Trigonal Zr2Pd4ZnGa from first principles

This crystal was modelled from ZrCu2Ga (P63/mmc) by replacing Cu by Pd, then making a 1 + 1 superlattice of Ga and Zn (0001) planes (on the ordered crystal's own axes).

VASP relaxed the cell in r2SCAN, with PBE PAW potentials (Zn, Ga_d, Zr_sv, Pd), a 450 eV cutoff, Gaussian smearing of 0.1 eV. That geometry also served for the hybrid HSE06 (VASP). A copy was also relaxed with PBEsol (VASP) and the machine-learned potential PET-OMAD-S.

Computing times, on virtual CPUs of a shared Intel Xeon server
Method | k-points | One run
r2SCAN (VASP) | 11×11×5 | not given
r2SCAN (GPAW) | 11×11×5 | 4.4 min on 8 CPUs
PBEsol (VASP) | 11×11×5 | not given
MVS (VASP) | 11×11×5 | not given
SCAN (VASP) | 11×11×5 | not given
HSE06 (VASP) | 10×10×6 | not given
PET-OMAD-S | n/a | under 1 s on 1 CPU
One run is the wall time to compute the 8-atom cell from scratch, at fixed geometry with those k-points, plus any analysis of its bands, orbitals and charges, which differs between methods. HSE06 (VASP) takes its exact exchange from every second k-point along each axis.

HSE06 tends to make a metal's bands too wide and its moments too large, so a GGA is often nearer to measurement. The density of states is a broadened average over interpolated bands, and can be 20% or more from the value at the Fermi level itself. The k-mesh alone can make changes of about 3% in the density of states, so its trend here is hardly resolved.

The crystal is trigonal (P-3m1). Its primitive cell in extended XYZ format, in Å:
8
Lattice="4.2895 0 0 -2.1447 3.7148 0 0 0 8.5568" pbc="T T T"
Pd 0 2.477 5.027
Pd 2.145 1.238 3.53
Pd 2.145 1.238 0.743
Pd 0 2.477 7.814
Zn 0 0 0
Ga 0 0 4.278
Zr 0 2.477 2.134
Zr 2.145 1.238 6.422

Formation energy (eV/atom): r2SCAN gives −0.735, PBEsol gives −0.714, PET-OMAD-S gives −0.734
Volume per atom (Å³): r2SCAN gives 17.04, PBEsol gives 16.68, PET-OMAD-S gives 16.66
Bulk modulus (GPa): PET-OMAD-S gives 146
Density of states within 0.4 eV of E_F (states/eV per atom): r2SCAN gives 0.55, HSE06 gives 0.47, PBEsol gives 0.58

It has no band gap in r2SCAN, and the states at the Fermi level are mainly Zr d, Pd p and Pd d. It has none in HSE06 either.

At 0 K, PET-OMAD-S finds no imaginary vibration in a supercell of 32 atoms.